Mg3Rh2PdIn3 (P-62m)

This crystal was modelled from Mg3Rh2PtIn3 (P-62m) by replacing Pt by Pd.

The geometry is from r2SCAN (our DFT code, 500 eV cutoff) under symmetry constraints. Values from the hybrid HSE06 (our DFT code) and PBEsol (our DFT code) follow a separate relaxation.

Computing times, on virtual CPUs of a shared AMD EPYC server
Method | k-points | One run
r2SCAN (our DFT code) | 5×5×10 | 52 s on 1 CPU
PBEsol (our DFT code) | 5×5×10 | 30 s on 1 CPU
mBEEF (VASP) | 5×5×10 | not given
MS2 (GPAW) | 5×5×10 | not given
HSE06 (our DFT code) | 5×5×10 | 53 s on 6 CPUs
HISS (our DFT code) | 5×5×10 | 66 s on 6 CPUs
One run is the wall time to compute the 9-atom cell from scratch, at fixed geometry with those k-points, plus any analysis of its bands, orbitals and charges, which differs between methods.

The resistivity is only the part that phonons cause in a perfect, ordered crystal, by the Boltzmann equation with harmonic phonons and no thermal expansion. In tests, half of 74 compounds measured 1.1 to 2 times r2SCAN's value, or 1.2 to 2.1 times PBEsol's, in part from their defects. A quarter measured more, carbides often several times as much, and a few about a third less than was computed. The mean over directions is the inverse of the mean conductivity, and is near a polycrystal's value. HSE06 tends to make a metal's bands too wide and its moments too large, so a GGA is often nearer to measurement.

The crystal is hexagonal, P-62m (No. 189), with a = 7.607 Å, c = 3.173 Å. Its sites are Mg 3f (0, 0.7198, 0); Rh 2c (1/3, 2/3, 0); In 3g (0, 0.3836, 1/2); Pd 1b (0, 0, 1/2).

At 0 K, r2SCAN finds no imaginary vibration in a supercell of 144 atoms.

Property | r2SCAN | HSE06 | PBEsol
Formation energy (eV/atom) | −0.459 | −0.552 | −0.417
Volume per atom (Å³) | 17.67 | 17.68 | 17.41
Resistivity from phonons at 300 K (mean over directions), in μΩ cm | 17.3 | n/a | 16.3
Bulk modulus (GPa) | n/a | n/a | 103

It has no band gap in r2SCAN, and the states at the Fermi level are mainly In p and Rh d. It has none in HSE06 or HISS either. Local-orbital optB88-vdW in the program CP2K has no result, as it failed a test of convergence.